Relaxed structures: NbNi3

A uniaxial stress strained NbNi3 along [001]. Positive strain is tensile. The atoms and the rest of the lattice relaxed, so that the only stress is the imposed one.

NbNi3 (I4/mmm), relaxed in LDA (VASP):
{"group": "I4/mmm", "cell": {"a": 3.57, "c": 7.345}, "sites": [["Nb", "2a", 0, 0, 0], ["Ni", "2b", 0, 0, 0.5], ["Ni", "4d", 0, 0.5, 0.25]]}

NbNi3 (I4/mmm), relaxed in r2SCAN+rVV10 (our DFT code):
{"group": "I4/mmm", "cell": {"a": 3.596, "c": 7.391}, "sites": [["Nb", "2a", 0, 0, 0], ["Ni", "2b", 0, 0, 0.5], ["Ni", "4d", 0, 0.5, 0.25]]}

NbNi3 (I4/mmm), relaxed in MS-PBEl (VASP):
{"group": "I4/mmm", "cell": {"a": 3.603, "c": 7.399}, "sites": [["Nb", "2a", 0, 0, 0], ["Ni", "2b", 0, 0, 0.5], ["Ni", "4d", 0, 0.5, 0.25]]}

NbNi3 (I4/mmm), relaxed in HSE06 (our DFT code):
{"group": "I4/mmm", "cell": {"a": 3.588, "c": 7.418}, "sites": [["Nb", "2a", 0, 0, 0], ["Ni", "2b", 0, 0, 0.5], ["Ni", "4d", 0, 0.5, 0.25]]}

NbNi3 (I4/mmm), -1% uniaxial strain along [001], relaxed in r2SCAN+rVV10 (our DFT code):
{"group": "I4/mmm", "cell": {"a": 3.608, "c": 7.317}, "sites": [["Nb", "2a", 0, 0, 0], ["Ni", "2b", 0, 0, 0.5], ["Ni", "4d", 0, 0.5, 0.25]]}

NbNi3 (I4/mmm), -1% uniaxial strain along [001], relaxed in MS-PBEl (VASP):
{"group": "I4/mmm", "cell": {"a": 3.615, "c": 7.326}, "sites": [["Nb", "2a", 0, 0, 0], ["Ni", "2b", 0, 0, 0.5], ["Ni", "4d", 0, 0.5, 0.25]]}

NbNi3 (I4/mmm), -1% uniaxial strain along [001], relaxed in HSE06 (our DFT code):
{"group": "I4/mmm", "cell": {"a": 3.6, "c": 7.341}, "sites": [["Nb", "2a", 0, 0, 0], ["Ni", "2b", 0, 0, 0.5], ["Ni", "4d", 0, 0.5, 0.25]]}

NbNi3 (I4/mmm), +1% uniaxial strain along [001], relaxed in r2SCAN+rVV10 (our DFT code):
{"group": "I4/mmm", "cell": {"a": 3.584, "c": 7.465}, "sites": [["Nb", "2a", 0, 0, 0], ["Ni", "2b", 0, 0, 0.5], ["Ni", "4d", 0, 0.5, 0.25]]}

NbNi3 (I4/mmm), +1% uniaxial strain along [001], relaxed in MS-PBEl (VASP):
{"group": "I4/mmm", "cell": {"a": 3.591, "c": 7.474}, "sites": [["Nb", "2a", 0, 0, 0], ["Ni", "2b", 0, 0, 0.5], ["Ni", "4d", 0, 0.5, 0.25]]}

NbNi3 (I4/mmm), +1% uniaxial strain along [001], relaxed in HSE06 (our DFT code):
{"group": "I4/mmm", "cell": {"a": 3.577, "c": 7.49}, "sites": [["Nb", "2a", 0, 0, 0], ["Ni", "2b", 0, 0, 0.5], ["Ni", "4d", 0, 0.5, 0.25]]}

NbNi3 (I4/mmm), +2% uniaxial strain along [001], relaxed in LDA (VASP):
{"group": "I4/mmm", "cell": {"a": 3.546, "c": 7.492}, "sites": [["Nb", "2a", 0, 0, 0], ["Ni", "2b", 0, 0, 0.5], ["Ni", "4d", 0, 0.5, 0.25]]}

NbNi3 (I4/mmm), +2% uniaxial strain along [001], relaxed in r2SCAN+rVV10 (our DFT code):
{"group": "I4/mmm", "cell": {"a": 3.573, "c": 7.539}, "sites": [["Nb", "2a", 0, 0, 0], ["Ni", "2b", 0, 0, 0.5], ["Ni", "4d", 0, 0.5, 0.25]]}

NbNi3 (I4/mmm), +2% uniaxial strain along [001], relaxed in MS-PBEl (VASP):
{"group": "I4/mmm", "cell": {"a": 3.58, "c": 7.548}, "sites": [["Nb", "2a", 0, 0, 0], ["Ni", "2b", 0, 0, 0.5], ["Ni", "4d", 0, 0.5, 0.25]]}

NbNi3 (I4/mmm), +2% uniaxial strain along [001], relaxed in HSE06 (our DFT code):
{"group": "I4/mmm", "cell": {"a": 3.566, "c": 7.564}, "sites": [["Nb", "2a", 0, 0, 0], ["Ni", "2b", 0, 0, 0.5], ["Ni", "4d", 0, 0.5, 0.25]]}

NbNi3 (I4/mmm), +2% uniaxial strain along [001], other dimensions held, relaxed in r2SCAN+rVV10 (our DFT code):
{"group": "I4/mmm", "cell": {"a": 3.596, "c": 7.539}, "sites": [["Nb", "2a", 0, 0, 0], ["Ni", "2b", 0, 0, 0.5], ["Ni", "4d", 0, 0.5, 0.25]]}

NbNi3 (I4/mmm), +2% uniaxial strain along [001], other dimensions held, relaxed in MS-PBEl (VASP):
{"group": "I4/mmm", "cell": {"a": 3.603, "c": 7.548}, "sites": [["Nb", "2a", 0, 0, 0], ["Ni", "2b", 0, 0, 0.5], ["Ni", "4d", 0, 0.5, 0.25]]}

NbNi3 (I4/mmm), +2% uniaxial strain along [001], other dimensions held, relaxed in HSE06 (our DFT code):
{"group": "I4/mmm", "cell": {"a": 3.588, "c": 7.564}, "sites": [["Nb", "2a", 0, 0, 0], ["Ni", "2b", 0, 0, 0.5], ["Ni", "4d", 0, 0.5, 0.25]]}
